Relaxed structures: In2GaAl3N6

One point defect at a time was put into In2GaAl3N6: In-on-Al antisite (site 2 of 3); Ga-on-In antisite (site 1 of 2). The perfect cell has 36 atoms. Its lattice was held, and the atoms relaxed.

In2GaAl3N6 (P3m1), relaxed in PBE (VASP):
{"group": "P3m1", "cell": {"a": 3.274, "c": 16.23}, "sites": [["Al", "1a", 0, 0, 0.495], ["Al", "1c", "2/3", "1/3", 0.3411], ["Al", "1c", "2/3", "1/3", 0.8374], ["Ga", "1a", 0, 0, 0.9947], ["In", "1b", "1/3", "2/3", 0.1701], ["In", "1b", "1/3", "2/3", 0.6669], ["N", "1a", 0, 0, 0.1139], ["N", "1a", 0, 0, 0.6102], ["N", "1b", "1/3", "2/3", 0.3058], ["N", "1b", "1/3", "2/3", 0.8026], ["N", "1c", "2/3", "1/3", 0.4583], ["N", "1c", "2/3", "1/3", 0.9541]]}

A neutral In-on-Al antisite (site 2 of 3) in In2GaAl3N6 (P3m1), 36-atom cell, relaxed in PBE (VASP):
{"group": "P31m", "cell": {"a": 5.67, "c": 16.23}, "sites": [["Al", "2b", "1/3", "2/3", 0.5063], ["Al", "3c", 0, 0.333, 0.1609], ["Al", "3c", 0, 0.3384, 0.662], ["Ga", "1a", 0, 0, 0.0053], ["Ga", "2b", "1/3", "2/3", 0.0052], ["In", "1a", 0, 0, 0.5052], ["In", "3c", 0, 0.6579, 0.3299], ["In", "3c", 0, 0.6676, 0.8313], ["N", "1a", 0, 0, 0.3754], ["N", "1a", 0, 0, 0.887], ["N", "2b", "1/3", "2/3", 0.3906], ["N", "2b", "1/3", "2/3", 0.8864], ["N", "3c", 0, 0.333, 0.0449], ["N", "3c", 0, 0.3659, 0.5463], ["N", "3c", 0, 0.6647, 0.195], ["N", "3c", 0, 0.6701, 0.6965]]}

A neutral Ga-on-In antisite (site 1 of 2) in In2GaAl3N6 (P3m1), 36-atom cell, relaxed in PBE (VASP):
{"group": "P31m", "cell": {"a": 5.67, "c": 16.23}, "sites": [["Al", "3c", 0, 0.3297, 0.5015], ["Al", "3c", 0, 0.6658, 0.6571], ["Al", "3c", 0, 0.6689, 0.166], ["Ga", "1a", 0, 0, 0.3361], ["Ga", "3c", 0, 0.334, 0.0071], ["In", "1a", 0, 0, 0.8299], ["In", "2b", "1/3", "2/3", 0.3332], ["In", "2b", "1/3", "2/3", 0.8299], ["N", "1a", 0, 0, 0.2083], ["N", "1a", 0, 0, 0.6925], ["N", "2b", "1/3", "2/3", 0.1986], ["N", "2b", "1/3", "2/3", 0.693], ["N", "3c", 0, 0.3117, 0.3851], ["N", "3c", 0, 0.3335, 0.887], ["N", "3c", 0, 0.6644, 0.5389], ["N", "3c", 0, 0.6687, 0.0485]]}
